Computed properties of Co4In4Sn2BiSb (Pm)

This crystal was derived from Au2In2SnSb (R3m; itself made from AuIn2 by substitution) by replacing Au by Co, then replacing 50% of the Sb by Bi in an ordered pattern.

Method
We optimised the atoms and lattice with plane-wave r2SCAN in our DFT code, keeping the symmetry. We then ran the hybrid HSE06 (our DFT code) on the result. For comparison we relaxed it with PBEsol (our DFT code).

Computing times, on virtual CPUs of a shared AMD EPYC server
Method | k-points | One run
r2SCAN (our DFT code) | 7×4×4 | 3.2 min on 1 CPU
r2SCAN (VASP) | 7×4×4 | not given
PBEsol (our DFT code) | 7×4×4 | 2.1 min on 1 CPU
r2SCAN-L (VASP) | 7×4×4 | not given
r2SCAN (our DFT code, second run) | 7×4×4 | 2.2 min on 1 CPU
HSE06 (our DFT code) | 7×4×4 | 2 min on 6 CPUs
PBEsol+DMFT (w2dynamics) | 8×6×6 | not given
One run is the wall time to compute the 12-atom cell from scratch, at fixed geometry with those k-points, plus any analysis of its bands, orbitals and charges, which differs between methods. DMFT's k-points and times are for primitive cells, which can have fewer atoms, and one run covers its bands and all the iterations of its loop.

The properties listed below are for a state with no moment on Co. HSE06 tends to make a metal's bands too wide and its moments too large, so a GGA is often nearer to measurement. The density of states is a broadened average over interpolated bands, and can be 20% or more from the value at the Fermi level itself.

Structure
The crystal is monoclinic (Pm). Its primitive cell in POSCAR format:
Co4In4Sn2BiSb
1.0
4.3486 0 0
0 -7.5638 0.0011
0 2.5223 -7.2164
In Sn Bi Sb Co
4 2 1 1 4
Direct
0 0.8729 0.6247
0.5 0.3747 0.6232
0 0.1309 0.3886
0.5 0.6273 0.3852
0.5 0.1232 0.8615
0 0.6158 0.859
0.5 0.8776 0.1307
0 0.377 0.1312
0 0.0109 0.9991
0.5 0.4921 0.0022
0.5 0.9999 0.5032
0 0.4975 0.4915

Stability
At 0 K, PBEsol finds no imaginary vibration at the zone centre. In r2SCAN it is unstable against its elements.

Properties
Property | Method and value
Formation energy (eV/atom) | r2SCAN gives 0.113, PBEsol gives 0.005
Volume per atom (Å³) | r2SCAN gives 19.78, PBEsol gives 19.47
Bulk modulus (GPa) | PBEsol gives 99
Density of states within 0.4 eV of E_F (states/eV per atom) | r2SCAN gives 0.71, HSE06 gives 0.49, PBEsol gives 0.75
Shear modulus (GPa) | PBEsol gives 37
Debye temperature from elasticity (K) | PBEsol gives 252

It has no band gap in r2SCAN. It has none in HSE06 either. Dynamical mean-field theory (PBEsol+DMFT in w2dynamics; U = 7.3 eV and J = 0.88 eV on Co d; a static U of 2 eV on Sb p) describes the paramagnet at 600 K. Such results depend on U and J, and some true Mott insulators stay metals. The paramagnet is a Fermi liquid. It has a mass enhancement of 1.4 and no large unscreened d moment.